Computed properties of Al5PBi2Sb2 (I-4m2)

This crystal was derived from Ga5PAs2Sb2 (I-4m2; itself made from GaSb by substitution) by replacing Ga by B, then replacing As by Bi, then replacing B by Al.

We optimised the atoms and lattice with plane-wave r2SCAN in VASP, keeping the symmetry. We then ran the hybrid HSE06 (VASP) on the result. For comparison we relaxed it with PBEsol (VASP) and the machine-learned potential MACE-MPA-0.

Computing times, on virtual CPUs of a shared Intel Xeon server
Method | k-points | One run
r2SCAN (VASP) | 6×6×6 | 3.6 min on 2 CPUs
PBEsol (VASP) | 6×6×6 | 1.8 min on 2 CPUs
HSE06 (VASP) | 8×8×8 | 56 min on 16 CPUs
MACE-MPA-0 | n/a | under 1 s on 1 CPU
One run is the wall time to compute the 10-atom cell from scratch, at fixed geometry with those k-points, plus any analysis of its bands, orbitals and charges, which differs between methods. HSE06 (VASP) takes its exact exchange from every second k-point along each axis.

Spin-orbit coupling is left out of the properties listed below, though the crystal holds Bi and Sb. The formation energy's elemental references include orthorhombic P.

data_Al5PBi2Sb2
_symmetry_space_group_name_H-M 'I-4m2'
_symmetry_Int_Tables_number 119
_cell_length_a 4.318
_cell_length_b 4.318
_cell_length_c 30.489
_cell_angle_alpha 90
_cell_angle_beta 90
_cell_angle_gamma 90
loop_
_atom_site_label
_atom_site_fract_x
_atom_site_fract_y
_atom_site_fract_z
P1 0 0.5 0.25
Al1 0 0 0.2099
Al2 0 0 0.3922
Al3 0 0 0
Bi1 0 0.5 0.0539
Sb1 0.5 0 0.1589

Property | r2SCAN | HSE06 | PBEsol | MACE-MPA-0
Band gap (eV) | 0.71 | 0.95 | 0.30 | n/a
Formation energy (eV/atom) | −0.194 | n/a | −0.064 | −0.115
Volume per atom (Å³) | 28.42 | n/a | 28.25 | 28.96
Bulk modulus (GPa) | n/a | n/a | n/a | 56
Harmonic-mean electron mass (m_e) | 0.101 | n/a | 0.050 | n/a
Harmonic-mean hole mass (m_e) | 0.15 | n/a | 0.09 | n/a

In r2SCAN the gap is direct; the valence edge is mainly Bi p and Sb p.

At 0 K, MACE-MPA-0 finds no imaginary vibration in a supercell of 40 atoms.